Ag6AlSn3 (Cm)

This crystal was derived from Ag3Al2 (C2/m) by replacing 75% of the Al by Ga in an ordered pattern, then replacing Ga by Sn.

How was it computed?
Structure relaxed by PBEsol in the program VASP. Relaxed separately: the machine-learned potential PET-OMAD-S and r2SCAN (VASP).

Computing times, on virtual CPUs of a shared AMD EPYC server
Method | k-points | One run
PBEsol (VASP) | 11×11×4 | 3.2 min on 8 CPUs
TM (VASP) | 11×11×4 | 4.3 min on 12 CPUs
r2SCAN (VASP) | 11×11×4 | 4 min on 16 CPUs
PET-OMAD-S | n/a | under 1 s on 1 CPU
One run is the wall time to compute the 10-atom cell from scratch, at fixed geometry with those k-points, plus any analysis of its bands, orbitals and charges, which differs between methods.

The density of states is a broadened average over interpolated bands, and can be 20% or more from the value at the Fermi level itself.

Where are the atoms?
{"space_group": "Cm (No. 8)", "abc_angstrom": [14.811, 3.09, 8.546], "angles": [90, 99.8, 90], "sites": [["Al", "2a", 0.7915, 0, 0.3658], ["Sn", "2a", 0.2058, 0, 0.6075], ["Sn", "2a", 0.5871, 0, 0.2816], ["Sn", "2a", 0.4178, 0, 0.7232], ["Ag", "2a", 0.0024, 0, 0.0047], ["Ag", "2a", 0.9832, 0, 0.4807], ["Ag", "2a", 0.807, 0, 0.9177], ["Ag", "2a", 0.201, 0, 0.0982], ["Ag", "2a", 0.6129, 0, 0.8212], ["Ag", "2a", 0.3913, 0, 0.1995]]}

What does the calculation predict?
Property | PBEsol | PET-OMAD-S | r2SCAN
Formation energy (eV/atom) | 0.024 | 0.026 | n/a
Volume per atom (Å³) | 19.27 | 19.47 | 20.28
Bulk modulus (GPa) | n/a | 73 | n/a
Density of states at E_F (states/eV per atom) | 0.30 | n/a | 0.28

It has no band gap in PBEsol, and the states at the Fermi level are mainly Sn p, Ag d and Ag p. With 15×15×6 k-points in place of 11×11×4, PBEsol gives a density of states at E_F of 0.33 states/eV per atom.

What is known of its stability?
At 0 K, PET-OMAD-S finds no imaginary vibration in a supercell of 40 atoms. In PBEsol it is unstable against its elements.